Relaxed structures: ZrSn3S8

The amount of Sb in ZrSn3S8 was varied, by putting it in place of one S atom (next to 2 Sn and 1 Zr) in cells of 48 and 12 atoms. In each cell the atoms and the lattice relaxed.

ZrSn3S8 (R-3m), relaxed in SCAN (VASP):
{"group": "R-3m", "cell": {"a": 7.365, "c": 18.116}, "sites": [["S", "6c", 0, 0, 0.254], ["S", "18h", 0.0062, 0.5031, 0.2513], ["Sn", "9e", 0, 0.5, 0], ["Zr", "3b", 0, 0, 0.5]]}

Sb substituting for S (next to 2 Sn and 1 Zr) in ZrSn3S8 (R-3m), 3.12% Sb, spin-polarized, relaxed in PBEsol (VASP):
48
Lattice="-7.3941 -4.2001 5.9814 -7.3941 4.2001 -5.9814 0 -8.431 -6.0036" pbc="T T T"
S -9.277 -5.312 -10.422
S -5.511 -5.312 -10.422
Zr -7.394 -0.119 -8.929
S -11.077 -4.246 -7.492
S -3.712 -4.246 -7.492
S -7.394 2.048 -7.499
S -7.394 -4.231 -7.427
S -9.205 -1.103 -7.397
S -5.584 -1.103 -7.397
Sn -9.285 -5.295 -6.054
Sn -5.503 -5.295 -6.054
Sn -11.182 -8.433 -5.985
Sn -3.606 -8.433 -5.985
Sn -1.854 -5.219 -5.968
Sn -7.394 -2.147 -5.903
S -7.394 -6.592 -4.716
S -9.26 -9.362 -4.472
S -5.528 -9.362 -4.472
S -11.092 -6.324 -4.539
S -3.696 -6.324 -4.539
S -7.394 0.018 -4.496
S -12.965 -3.186 -4.42
S -1.823 -3.186 -4.42
S -9.109 -3.287 -4.339
S -5.68 -3.287 -4.339
Zr -7.394 -4.794 -3.13
Sb -7.394 -1.499 -1.796
S -9.219 -11.531 -1.481
S -5.569 -11.531 -1.481
S -9.203 -5.289 -1.501
S -5.585 -5.289 -1.501
S -11.216 -2.049 -1.493
S -3.572 -2.049 -1.493
S -9.358 1.009 -1.53
S -5.43 1.009 -1.53
S -7.394 -8.348 -1.415
Sn -9.216 -3.078 -0.097
Sn -5.572 -3.078 -0.097
Sn -5.54 -9.419 0.013
Sn -12.952 -3.122 -0.015
Sn -1.836 -3.122 -0.015
Sn -7.394 -6.283 0.115
S -11.01 -4.15 1.399
S -3.778 -4.15 1.399
S -7.394 -10.514 1.469
S -7.394 -4.169 1.463
Zr -10.922 -2.111 2.911
Zr -3.866 -2.111 2.911

Sb substituting for S (next to 2 Sn and 1 Zr) in ZrSn3S8 (R-3m), 3.12% Sb, spin-polarized, relaxed in SCAN (VASP):
48
Lattice="-7.4319 -4.2323 6.0599 -7.4319 4.2323 -6.0599 0 -8.5253 -6.1031" pbc="T T T"
Zr -7.432 -0.13 -9.075
S -9.419 -7.434 -7.633
S -5.445 -7.434 -7.633
S -11.16 -4.298 -7.564
S -3.704 -4.298 -7.564
S -7.432 2.023 -7.569
S -7.432 -4.276 -7.508
S -9.245 -1.092 -7.507
S -5.619 -1.092 -7.507
Sn -9.339 -5.332 -6.15
Sn -5.524 -5.332 -6.15
Sn -13.017 -5.329 -6.061
Sn -1.847 -5.329 -6.061
Sn -7.432 -2.172 -6.017
S -7.432 -6.559 -4.778
S -11.157 -6.402 -4.673
S -3.707 -6.402 -4.673
S -9.331 -9.453 -4.554
S -5.533 -9.453 -4.554
S -7.432 -0.006 -4.637
S -13.049 -3.274 -4.543
S -9.178 -3.328 -4.502
S -5.686 -3.328 -4.502
S -1.815 -3.274 -4.543
Zr -7.432 -4.754 -3.171
Zr -10.988 -10.572 -3.122
Zr -3.876 -10.572 -3.122
Sb -7.432 -1.716 -1.669
S -9.276 -11.644 -1.522
S -5.588 -11.644 -1.522
S -9.229 -5.334 -1.514
S -5.635 -5.334 -1.514
S -11.237 -2.085 -1.472
S -3.627 -2.085 -1.472
S -7.432 -8.481 -1.417
Sn -13.012 -3.152 -0.029
Sn -9.27 -3.166 -0.015
Sn -5.593 -3.166 -0.015
Sn -1.852 -3.152 -0.029
Sn -11.21 0.002 -0.02
Sn -3.654 0.002 -0.02
Sn -7.432 -6.377 0.066
S -11.094 -4.144 1.433
S -3.77 -4.144 1.433
S -7.432 -10.628 1.479
S -7.432 -4.318 1.494
S -12.942 -1.093 1.509
S -1.922 -1.093 1.509

Sb substituting for S (next to 2 Sn and 1 Zr) in ZrSn3S8 (R-3m), 12.5% Sb, relaxed in PBEsol (VASP):
12
Lattice="3.8799 1.9786 6.0905 -3.8799 1.9786 6.0905 0 -4.4448 6.2607" pbc="T T T"
S 0 -0.165 4.637
Sn 0 1.922 6.209
S 0 -2.44 7.397
S -1.634 0.966 8.353
S 1.634 0.966 8.353
Zr 0 -0.843 9.174
Sb 0 2.529 9.56
S -1.78 -1.497 10.834
S 1.78 -1.497 10.834
Sn -1.939 0.797 12.119
Sn 1.939 0.797 12.119
S 0 -0.259 14.022

Sb substituting for S (next to 2 Sn and 1 Zr) in ZrSn3S8 (R-3m), 12.5% Sb, relaxed in PBE (GPAW):
12
Lattice="4.0983 2.0774 6.2617 -4.0983 2.0774 6.2617 0 -4.5367 6.3944" pbc="T T T"
S 0 -0.151 4.808
Sn -1.97 -1.196 6.197
Sn 1.97 -1.196 6.197
Sn 0 2.047 6.31
S 0 -2.405 7.619
S -1.65 1.029 8.612
S 1.65 1.029 8.612
Zr 0 -0.788 9.418
Sb 0 2.612 9.711
S -1.793 -1.413 11.103
S 1.793 -1.413 11.103
S 0 -0.255 14.358

Sb substituting for S (next to 2 Sn and 1 Zr) in ZrSn3S8 (R-3m), 12.5% Sb, relaxed in SCAN (VASP):
12
Lattice="3.9426 2.0823 6.2645 -3.9426 2.0823 6.2645 0 -4.4704 6.3722" pbc="T T T"
S 0 -0.1 4.811
Sn 0 2.049 6.331
S 0 -2.36 7.598
S -1.64 1.047 8.571
S 1.64 1.047 8.571
Zr 0 -0.756 9.398
Sb 0 2.596 9.723
S -1.778 -1.35 11.11
S 1.778 -1.35 11.11
Sn -1.999 0.925 12.446
Sn 1.999 0.925 12.446
S 0 -0.193 14.369
